Monoclinic Cu2CoZr2F14 from first principles

The starting structure is that of Zr2Ag2ZnF14 (C2/m), with Zn replaced by Co, and Ag replaced by Cu.

VASP relaxed the atoms and the lattice in PBE+U, with PBE PAW potentials (F, Co, Cu, Zr_sv), a 520 eV cutoff, Gaussian smearing of 0.05 eV, U = 3.32 eV on Co d and 4×4×3 k-points along the computed cell's own vectors. r2SCAN was run once at that geometry, with no U, from the same starting spins. The spins are collinear and spin–orbit coupling is left out, so no moment has an orbital part. An atom's moment is the part within a sphere round it, so the atoms' moments needn't add up to the cell's. In a test, such moments on V to Ni lay typically 0.2 to 0.4 μB from measured ordered moments. In a test, a search of spin orders like the one below ended with antiparallel spins for three in four known antiferromagnets, and with parallel ones for seven in eight ferromagnets.

Computing times, on virtual CPUs of a shared Intel Xeon server
Method | k-points | Work | Runs | Total CPU time
PBE+U (VASP) | 4×4×3 | 1 cell of 19 atoms, relaxed | 8 | 21 h
r2SCAN (VASP) | 4×4×3 | 1 cell of 19 atoms, fixed geometry | 1 | 3.5 h
A total includes any relaxation, mostly from another method's geometry, and further runs for band edges, spin states, other properties or references, whose cells and meshes can differ.

The PBE+U formation energy is against the pure elements, each relaxed by the same method but with no U on Co. It includes the fitted corrections of Wang et al. (2021) that the Materials Project uses: −0.462 eV for each F and −1.638 eV for each Co. In a test on known compounds, such values lay typically 0.05 eV per atom from measured enthalpies, and over 0.18 in one case of ten. It doesn't show whether the crystal is stable against other compounds.

The crystal is monoclinic (C2/m). Its 19-atom cell in JSON:
{"lattice_angstrom": [[4.5254, -3.2347, 0.1593], [4.5254, 3.2347, 0.1593], [0.1781, 0.0, 9.1433]], "species": ["F", "F", "F", "F", "F", "F", "F", "F", "F", "F", "F", "F", "F", "F", "Co", "Cu", "Cu", "Zr", "Zr"], "fractional": [[0.0, 0.0, 0.0], [0.234, 0.631, 0.8483], [0.631, 0.234, 0.8483], [0.7076, 0.7076, 0.8952], [0.1187, 0.1187, 0.6971], [0.0199, 0.6304, 0.6199], [0.6304, 0.0199, 0.6199], [0.5, 0.5, 0.5], [0.3696, 0.9801, 0.3801], [0.9801, 0.3696, 0.3801], [0.8813, 0.8813, 0.3029], [0.2924, 0.2924, 0.1048], [0.369, 0.766, 0.1517], [0.766, 0.369, 0.1517], [0.5, 0.5, 0.0], [0.3179, 0.3179, 0.6082], [0.6821, 0.6821, 0.3918], [0.9057, 0.9057, 0.7878], [0.0943, 0.0943, 0.2122]]}

Spin moments in μB, in the same order of atoms:
PBE+U: 0.00 0.02 0.02 0.02 0.04 0.06 0.06 0.00 −0.06 −0.06 −0.04 0.02 0.02 0.02 2.81 0.66 −0.66 0.02 0.00
r2SCAN: 0.00 0.04 0.04 0.02 0.03 0.05 0.05 0.00 −0.05 −0.05 −0.03 0.02 0.04 0.04 2.82 0.74 −0.74 0.02 0.00

Net spin moment of the 19-atom cell: PBE+U gives 3.00 μB, r2SCAN gives 3.06 μB
Formation energy: PBE+U gives −3.096 eV/atom
Volume: PBE+U gives 14.08 Å³ per atom

In PBE+U the state given has antiparallel spins that don't cancel, and a gap at the computed k-points. Its spins started with sizes of 4 μB on Co and 1 μB on Cu. The crystal was first relaxed from a start with parallel spins, and two other patterns of signs were then tried at that geometry. The lower lay 45 meV per atom of Co or Cu below the first state, so it was relaxed in its turn and is the one given. The first had parallel spins, with a net moment of 5.00 μB for this cell. An order that wasn't tried may lie lower. The relaxation kept the symmetry of the atoms and their starting spins. Any distortions of under 0.02 Å were then averaged out.